Relaxed structures: Cd3Hg2S3Se2

Films of Cd3Hg2S3Se2 with (100) faces were cut to different thicknesses. Each has the bulk's composition, and bare surfaces. Indices refer to the conventional cell of the ordered crystal (C2). The in-plane lattice was held at the bulk's, and all atoms relaxed.

Cd3Hg2S3Se2 (C2), relaxed in PBEsol:
{"group": "C2", "cell": {"a": 13.284, "b": 5.945, "c": 9.398, "beta": 134.94}, "sites": [["Cd", "2a", 0, 0.7803, 0], ["Cd", "4c", 0.1985, 0.8004, 0.6073], ["Hg", "4c", 0.1035, 0.3099, 0.801], ["S", "2b", 0, 0.5534, 0.5], ["S", "4c", 0.2018, 0.5507, 0.1006], ["Se", "4c", 0.0995, 0.0472, 0.299]]}

Cd3Hg2S3Se2 (C2), relaxed in r2SCAN+rVV10:
{"group": "C2", "cell": {"a": 13.324, "b": 5.966, "c": 9.429, "beta": 134.9}, "sites": [["Cd", "2a", 0, 0.7806, 0], ["Cd", "4c", 0.1988, 0.8003, 0.6076], ["Hg", "4c", 0.1032, 0.31, 0.8008], ["S", "2b", 0, 0.5537, 0.5], ["S", "4c", 0.2018, 0.5507, 0.1006], ["Se", "4c", 0.0995, 0.0469, 0.2991]]}

The (100) surface of Cd3Hg2S3Se2 (C2), 4.7 Å film, relaxed in HSE06:
10
Lattice="9.4864 0 0 0 6.0022 0 0 0 16.7944" pbc="T T F"
S 3.539 0.713 6.405
Se 6.788 3.187 7.307
Cd 1.539 1.602 7.752
Hg 3.043 4.882 7.779
Cd 4.736 1.844 8.397
S 9.48 5.898 8.397
Cd 7.933 1.602 9.042
Hg 6.43 4.882 9.016
Se 2.685 3.187 9.488
S 5.934 0.713 10.389

The (100) surface of Cd3Hg2S3Se2 (C2), 4.7 Å film, relaxed in PBEsol:
10
Lattice="9.3979 0 0 0 5.9454 0 0 0 16.7944" pbc="T T F"
S 3.479 0.72 6.442
Se 6.696 3.17 7.217
Hg 3.025 4.851 7.85
Cd 1.535 1.573 7.896
Cd 4.692 1.843 8.397
S 9.391 5.767 8.397
Cd 7.849 1.573 8.898
Hg 6.359 4.851 8.944
Se 2.689 3.17 9.577
S 5.905 0.72 10.352

The (100) surface of Cd3Hg2S3Se2 (C2), 4.7 Å film, relaxed in r2SCAN:
10
Lattice="9.4799 0 0 0 5.9983 0 0 0 16.7944" pbc="T T F"
S 3.529 0.712 6.418
Se 6.767 3.19 7.253
Cd 1.545 1.599 7.817
Hg 3.059 4.887 7.825
Cd 4.733 1.85 8.397
S 9.473 5.866 8.397
Cd 7.921 1.599 8.978
Hg 6.408 4.887 8.97
Se 2.699 3.19 9.541
S 5.937 0.712 10.376

The (100) surface of Cd3Hg2S3Se2 (C2), 9.4 Å film, relaxed in HSE06:
20
Lattice="9.4864 0 0 0 6.0022 0 0 0 21.4956" pbc="T T F"
S 3.696 0.595 6.202
Se 6.532 3.521 7.192
Cd 8.157 1.715 7.483
Hg 2.939 4.945 7.604
Cd 4.733 1.729 8.129
S 0.074 0.109 8.455
Se 2.814 3.198 9.376
Hg 7.55 4.663 9.368
S 5.705 0.318 10.176
Cd 0.712 1.716 10.303
Cd 4.011 4.717 11.193
S 8.504 3.319 11.32
Se 1.909 0.197 12.12
Hg 6.659 1.662 12.128
S 4.648 3.11 13.041
Cd 9.476 4.73 13.366
Hg 1.784 1.943 13.891
Cd 6.052 4.717 14.013
Se 7.677 0.52 14.304
S 1.027 3.596 15.294

The (100) surface of Cd3Hg2S3Se2 (C2), 9.4 Å film, relaxed in PBEsol:
20
Lattice="9.3979 0 0 0 5.9454 0 0 0 21.4956" pbc="T T F"
S 3.71 0.562 6.248
Se 6.409 3.517 7.213
Cd 8.013 1.716 7.588
Hg 2.926 4.901 7.682
Cd 4.678 1.709 8.186
S 0.089 0.107 8.431
Se 2.771 3.146 9.43
Hg 7.49 4.628 9.357
S 5.66 0.327 10.189
Cd 0.667 1.682 10.3
Cd 4.012 4.655 11.196
S 8.416 3.299 11.307
Se 1.907 0.173 12.066
Hg 6.586 1.655 12.139
S 4.589 3.08 13.064
Cd 0 4.682 13.309
Hg 1.752 1.929 13.814
Cd 6.064 4.689 13.908
Se 7.667 0.544 14.282
S 0.969 3.535 15.247

The (100) surface of Cd3Hg2S3Se2 (C2), 9.4 Å film, relaxed in r2SCAN:
20
Lattice="9.4799 0 0 0 5.9983 0 0 0 21.4956" pbc="T T F"
S 3.709 0.587 6.204
Se 6.492 3.535 7.185
Cd 8.094 1.715 7.539
Hg 2.962 4.945 7.633
Cd 4.706 1.739 8.143
S 0.076 0.11 8.434
Se 2.791 3.193 9.4
Hg 7.549 4.639 9.36
S 5.7 0.328 10.165
Cd 0.686 1.702 10.301
Cd 4.034 4.701 11.195
S 8.5 3.327 11.33
Se 1.928 0.194 12.095
Hg 6.651 1.64 12.135
S 4.644 3.109 13.061
Cd 0.013 4.738 13.352
Hg 1.757 1.946 13.863
Cd 6.106 4.714 13.957
Se 7.708 0.536 14.311
S 1.011 3.586 15.292

The (100) surface of Cd3Hg2S3Se2 (C2), 14.1 Å film, relaxed in HSE06:
30
Lattice="9.4864 0 0 0 6.0022 0 0 0 26.1969" pbc="T T F"
S 3.651 0.582 6.182
Se 6.538 3.515 7.141
Cd 8.196 1.75 7.49
Hg 2.934 4.93 7.607
Cd 4.736 1.727 8.074
S 0.081 0.108 8.452
Hg 7.491 4.74 9.302
Se 2.857 3.189 9.39
S 5.656 0.344 10.15
Cd 0.779 1.693 10.302
S 8.485 3.279 11.189
Cd 3.898 4.823 11.22
Hg 6.543 1.818 12.044
Se 1.912 0.273 12.215
S 4.729 3.317 13.098
Cd 9.473 4.668 13.098
Se 7.546 0.273 13.982
Hg 2.916 1.818 14.153
S 0.974 3.279 15.008
Cd 5.561 4.823 14.976
Cd 8.68 1.693 15.894
S 3.803 0.344 16.047
Se 6.602 3.189 16.807
Hg 1.968 4.74 16.895
S 9.377 0.108 17.745
Cd 4.723 1.727 18.123
Hg 6.525 4.93 18.59
Cd 1.263 1.75 18.707
Se 2.921 3.515 19.056
S 5.808 0.582 20.015

The (100) surface of Cd3Hg2S3Se2 (C2), 14.1 Å film, relaxed in PBEsol:
30
Lattice="9.3979 0 0 0 5.9454 0 0 0 26.1969" pbc="T T F"
S 3.68 0.545 6.239
Se 6.45 3.502 7.188
Cd 8.083 1.74 7.622
Hg 2.937 4.88 7.693
Cd 4.706 1.703 8.137
S 0.122 0.094 8.464
Hg 7.445 4.706 9.327
Se 2.836 3.13 9.453
S 5.616 0.349 10.18
Cd 0.759 1.662 10.324
S 8.414 3.254 11.203
Cd 3.868 4.792 11.229
Hg 6.477 1.822 12.058
Se 1.895 0.271 12.224
S 4.685 3.307 13.098
Cd 9.384 4.623 13.098
Se 7.476 0.271 13.973
Hg 2.893 1.822 14.139
S 0.957 3.254 14.994
Cd 5.503 4.792 14.968
Cd 8.612 1.662 15.873
S 3.755 0.349 16.017
Se 6.535 3.13 16.744
Hg 1.925 4.706 16.87
S 9.249 0.094 17.733
Cd 4.665 1.703 18.06
Hg 6.434 4.88 18.504
Cd 1.288 1.74 18.574
Se 2.92 3.502 19.009
S 5.691 0.545 19.958

The (100) surface of Cd3Hg2S3Se2 (C2), 14.1 Å film, relaxed in r2SCAN:
30
Lattice="9.4799 0 0 0 5.9983 0 0 0 26.1969" pbc="T T F"
S 3.658 0.568 6.18
Se 6.512 3.522 7.134
Cd 8.153 1.75 7.554
Hg 2.958 4.923 7.632
Cd 4.72 1.732 8.075
S 0.093 0.099 8.439
Hg 7.483 4.731 9.302
Se 2.846 3.176 9.412
S 5.646 0.356 10.141
Cd 0.768 1.673 10.304
S 8.485 3.276 11.189
Cd 3.894 4.833 11.214
Hg 6.524 1.827 12.042
Se 1.91 0.273 12.222
S 4.726 3.339 13.098
Cd 9.466 4.662 13.098
Se 7.542 0.273 13.975
Hg 2.929 1.827 14.155
S 0.967 3.276 15.008
Cd 5.559 4.833 14.982
Cd 8.684 1.673 15.893
S 3.807 0.356 16.056
Se 6.606 3.176 16.785
Hg 1.97 4.731 16.895
S 9.36 0.099 17.758
Cd 4.732 1.732 18.122
Cd 1.299 1.75 18.643
Hg 6.494 4.923 18.565
Se 2.94 3.522 19.063
S 5.794 0.568 20.016

The (100) surface of Cd3Hg2S3Se2 (C2), 18.8 Å film, relaxed in HSE06:
40
Lattice="9.4864 0 0 0 6.0022 0 0 0 30.8982" pbc="T T F"
S 3.658 0.583 6.171
Se 6.536 3.516 7.111
Cd 8.191 1.747 7.453
Hg 2.946 4.932 7.6
Cd 4.74 1.732 8.063
S 0.08 0.107 8.415
Hg 7.494 4.733 9.273
Se 2.868 3.195 9.386
S 5.668 0.344 10.133
Cd 0.778 1.696 10.26
S 8.48 3.273 11.158
Cd 3.918 4.829 11.219
Hg 6.557 1.79 12.044
Se 1.912 0.281 12.174
S 4.754 3.317 13.092
Cd 9.469 4.677 13.052
Se 7.569 0.275 13.992
Hg 2.864 1.889 14.081
S 0.934 3.309 14.984
Cd 5.611 4.795 14.986
S 3.775 0.307 15.914
Cd 8.584 1.793 15.912
Hg 1.845 4.89 16.817
Se 6.627 3.276 16.906
S 9.441 0.316 17.807
Cd 4.726 1.676 17.846
Se 2.797 3.282 18.724
Hg 7.639 4.791 18.854
S 5.715 0.272 19.74
Cd 0.791 1.828 19.679
Cd 3.931 4.697 20.638
S 8.528 3.345 20.765
Se 1.841 0.194 21.512
Hg 6.701 1.732 21.625
S 4.629 3.108 22.483
Cd 9.456 4.733 22.835
Hg 1.763 1.931 23.299
Cd 6.004 4.748 23.445
Se 7.659 0.515 23.787
S 1.051 3.584 24.727

The (100) surface of Cd3Hg2S3Se2 (C2), 18.8 Å film, relaxed in PBEsol:
40
Lattice="9.3979 0 0 0 5.9454 0 0 0 30.8982" pbc="T T F"
S 3.725 0.542 6.254
Se 6.487 3.499 7.181
Cd 8.116 1.733 7.611
Hg 2.989 4.879 7.713
Cd 4.747 1.707 8.149
S 0.16 0.089 8.451
Hg 7.486 4.7 9.319
Se 2.885 3.134 9.476
S 5.662 0.343 10.184
Cd 0.794 1.665 10.304
S 8.439 3.241 11.194
Cd 3.926 4.795 11.256
Hg 6.52 1.792 12.081
Se 1.928 0.276 12.207
S 4.736 3.298 13.119
Cd 0.013 4.634 13.067
Se 7.518 0.263 14.002
Hg 2.852 1.9 14.096
S 0.925 3.282 14.994
Cd 5.567 4.763 15.001
S 3.74 0.31 15.905
Cd 8.495 1.79 15.897
Hg 1.813 4.872 16.802
Se 6.545 3.236 16.896
S 9.327 0.326 17.779
Cd 4.652 1.661 17.831
Se 2.737 3.249 18.691
Hg 7.543 4.765 18.817
Cd 0.739 1.822 19.642
S 5.624 0.268 19.704
Cd 3.871 4.637 20.594
S 8.401 3.316 20.715
Se 1.78 0.161 21.422
Hg 6.577 1.727 21.579
S 4.505 3.062 22.447
Cd 9.316 4.68 22.749
Hg 1.676 1.907 23.185
Cd 5.947 4.706 23.287
Se 7.576 0.526 23.717
S 0.94 3.514 24.644

The (100) surface of Cd3Hg2S3Se2 (C2), 18.8 Å film, relaxed in r2SCAN:
40
Lattice="9.4799 0 0 0 5.9983 0 0 0 30.8982" pbc="T T F"
S 3.676 0.567 6.172
Se 6.524 3.519 7.101
Cd 8.161 1.741 7.516
Hg 2.984 4.924 7.629
Cd 4.736 1.736 8.064
S 0.104 0.094 8.403
Hg 7.498 4.718 9.27
Se 2.873 3.181 9.413
S 5.671 0.351 10.121
Cd 0.781 1.675 10.26
S 8.49 3.265 11.159
Cd 3.931 4.838 11.22
Hg 6.549 1.788 12.043
Se 1.924 0.282 12.182
Cd 9.475 4.673 13.043
S 4.766 3.332 13.095
Se 7.573 0.269 13.989
Hg 2.868 1.918 14.085
S 0.924 3.316 14.988
Cd 5.615 4.799 14.997
S 3.781 0.316 15.91
Cd 8.57 1.8 15.901
Hg 1.837 4.917 16.813
Se 6.613 3.268 16.909
S 9.42 0.333 17.803
Cd 4.711 1.674 17.855
Se 2.782 3.281 18.716
Hg 7.636 4.787 18.855
S 5.696 0.266 19.739
Cd 0.775 1.838 19.678
Cd 3.925 4.674 20.638
S 8.515 3.35 20.778
Se 1.833 0.182 21.485
Hg 6.688 1.719 21.628
S 4.601 3.093 22.495
Cd 9.45 4.735 22.835
Hg 1.722 1.925 23.269
Cd 6.025 4.74 23.382
Se 7.661 0.52 23.797
S 1.029 3.566 24.727

The (100) surface of Cd3Hg2S3Se2 (C2), 18.8 Å film, relaxed in r2SCAN+rVV10:
40
Lattice="9.4286 0 0 0 5.9661 0 0 0 30.8982" pbc="T T F"
S 3.628 0.564 6.213
Se 6.465 3.514 7.134
Cd 8.091 1.731 7.568
Hg 2.944 4.901 7.685
Cd 4.686 1.737 8.097
S 0.095 0.075 8.428
Hg 7.441 4.68 9.309
Se 2.836 3.159 9.466
S 5.63 0.357 10.137
Cd 0.757 1.644 10.286
S 8.431 3.239 11.183
Cd 3.906 4.82 11.243
Hg 6.493 1.772 12.063
Se 1.912 0.286 12.21
Cd 9.425 4.64 13.048
S 4.741 3.323 13.11
Se 7.533 0.264 13.989
Hg 2.85 1.927 14.097
S 0.915 3.306 14.997
Cd 5.591 4.774 15.009
S 3.765 0.323 15.901
Cd 8.518 1.791 15.889
Hg 1.83 4.91 16.801
Se 6.576 3.247 16.909
S 9.368 0.34 17.788
Cd 4.684 1.657 17.85
Se 2.769 3.269 18.688
Hg 7.616 4.755 18.836
S 5.677 0.256 19.716
Cd 0.774 1.837 19.655
Cd 3.923 4.627 20.612
S 8.478 3.34 20.761
Se 1.844 0.175 21.433
Hg 6.668 1.697 21.59
S 4.585 3.058 22.471
Cd 9.423 4.72 22.801
Hg 1.736 1.917 23.213
Cd 6.018 4.714 23.33
Se 7.644 0.531 23.764
S 1.052 3.547 24.685
